Relaxed structures: Hf2TaS5Te

Biaxial strain was applied to Hf2TaS5Te in the (0001) plane. Positive strain is tensile. Indices refer to the conventional cell of the ordered crystal (P3m1). The atoms and the rest of the lattice relaxed, so that the only stress is the imposed one.

Hf2TaS5Te (P3m1), relaxed in rVV10:
{"group": "P3m1", "cell": {"a": 3.622, "c": 18.208}, "sites": [["Hf", "1a", 0, 0, 0.3295], ["Hf", "1a", 0, 0, 0.6487], ["S", "1b", "1/3", "2/3", 0.0897], ["S", "1b", "1/3", "2/3", 0.4108], ["S", "1c", "2/3", "1/3", 0.2486], ["S", "1c", "2/3", "1/3", 0.5715], ["S", "1c", "2/3", "1/3", 0.931], ["Ta", "1a", 0, 0, 0.0106], ["Te", "1b", "1/3", "2/3", 0.7596]]}

Hf2TaS5Te (P3m1), -0.8% biaxial strain in the (0001) plane, relaxed in r2SCAN+D3(BJ):
{"group": "P3m1", "cell": {"a": 3.55, "c": 18.288}, "sites": [["Hf", "1a", 0, 0, 0.3298], ["Hf", "1a", 0, 0, 0.6495], ["S", "1b", "1/3", "2/3", 0.0885], ["S", "1b", "1/3", "2/3", 0.4104], ["S", "1c", "2/3", "1/3", 0.2494], ["S", "1c", "2/3", "1/3", 0.5726], ["S", "1c", "2/3", "1/3", 0.9314], ["Ta", "1a", 0, 0, 0.0102], ["Te", "1b", "1/3", "2/3", 0.7583]]}

Hf2TaS5Te (P3m1), -0.8% biaxial strain in the (0001) plane, relaxed in rVV10:
{"group": "P3m1", "cell": {"a": 3.594, "c": 18.285}, "sites": [["Hf", "1a", 0, 0, 0.3297], ["Hf", "1a", 0, 0, 0.6487], ["S", "1b", "1/3", "2/3", 0.0901], ["S", "1b", "1/3", "2/3", 0.4112], ["S", "1c", "2/3", "1/3", 0.2483], ["S", "1c", "2/3", "1/3", 0.571], ["S", "1c", "2/3", "1/3", 0.9307], ["Ta", "1a", 0, 0, 0.0107], ["Te", "1b", "1/3", "2/3", 0.7596]]}

Hf2TaS5Te (P3m1), +0.8% biaxial strain in the (0001) plane, relaxed in r2SCAN+D3(BJ):
{"group": "P3m1", "cell": {"a": 3.607, "c": 18.147}, "sites": [["Hf", "1a", 0, 0, 0.3296], ["Hf", "1a", 0, 0, 0.6498], ["S", "1b", "1/3", "2/3", 0.0874], ["S", "1b", "1/3", "2/3", 0.4095], ["S", "1c", "2/3", "1/3", 0.25], ["S", "1c", "2/3", "1/3", 0.5739], ["S", "1c", "2/3", "1/3", 0.9319], ["Ta", "1a", 0, 0, 0.0098], ["Te", "1b", "1/3", "2/3", 0.7582]]}

Hf2TaS5Te (P3m1), +0.8% biaxial strain in the (0001) plane, relaxed in rVV10:
{"group": "P3m1", "cell": {"a": 3.652, "c": 18.125}, "sites": [["Hf", "1a", 0, 0, 0.3294], ["Hf", "1a", 0, 0, 0.6488], ["S", "1b", "1/3", "2/3", 0.0892], ["S", "1b", "1/3", "2/3", 0.4104], ["S", "1c", "2/3", "1/3", 0.2488], ["S", "1c", "2/3", "1/3", 0.5721], ["S", "1c", "2/3", "1/3", 0.9312], ["Ta", "1a", 0, 0, 0.0105], ["Te", "1b", "1/3", "2/3", 0.7596]]}

Hf2TaS5Te (P3m1), +1.6% biaxial strain in the (0001) plane, relaxed in r2SCAN+D3(BJ):
{"group": "P3m1", "cell": {"a": 3.636, "c": 18.069}, "sites": [["Hf", "1a", 0, 0, 0.3295], ["Hf", "1a", 0, 0, 0.6501], ["S", "1b", "1/3", "2/3", 0.0868], ["S", "1b", "1/3", "2/3", 0.4091], ["S", "1c", "2/3", "1/3", 0.2503], ["S", "1c", "2/3", "1/3", 0.5747], ["S", "1c", "2/3", "1/3", 0.932], ["Ta", "1a", 0, 0, 0.0096], ["Te", "1b", "1/3", "2/3", 0.7579]]}

Hf2TaS5Te (P3m1), +1.6% biaxial strain in the (0001) plane, relaxed in rVV10:
{"group": "P3m1", "cell": {"a": 3.681, "c": 18.038}, "sites": [["Hf", "1a", 0, 0, 0.3293], ["Hf", "1a", 0, 0, 0.6489], ["S", "1b", "1/3", "2/3", 0.0887], ["S", "1b", "1/3", "2/3", 0.4099], ["S", "1c", "2/3", "1/3", 0.2491], ["S", "1c", "2/3", "1/3", 0.5727], ["S", "1c", "2/3", "1/3", 0.9315], ["Ta", "1a", 0, 0, 0.0103], ["Te", "1b", "1/3", "2/3", 0.7595]]}

Hf2TaS5Te (P3m1), +1.6% biaxial strain in the (0001) plane, other dimensions held, relaxed in r2SCAN+D3(BJ):
{"group": "P3m1", "cell": {"a": 3.636, "c": 18.222}, "sites": [["Hf", "1a", 0, 0, 0.3296], ["Hf", "1a", 0, 0, 0.6501], ["S", "1b", "1/3", "2/3", 0.0863], ["S", "1b", "1/3", "2/3", 0.4085], ["S", "1c", "2/3", "1/3", 0.251], ["S", "1c", "2/3", "1/3", 0.5752], ["S", "1c", "2/3", "1/3", 0.9326], ["Ta", "1a", 0, 0, 0.0096], ["Te", "1b", "1/3", "2/3", 0.7571]]}

Hf2TaS5Te (P3m1), +1.6% biaxial strain in the (0001) plane, other dimensions held, relaxed in rVV10:
{"group": "P3m1", "cell": {"a": 3.681, "c": 18.205}, "sites": [["Hf", "1a", 0, 0, 0.3294], ["Hf", "1a", 0, 0, 0.649], ["S", "1b", "1/3", "2/3", 0.0881], ["S", "1b", "1/3", "2/3", 0.4094], ["S", "1c", "2/3", "1/3", 0.2498], ["S", "1c", "2/3", "1/3", 0.5734], ["S", "1c", "2/3", "1/3", 0.932], ["Ta", "1a", 0, 0, 0.0103], ["Te", "1b", "1/3", "2/3", 0.7587]]}
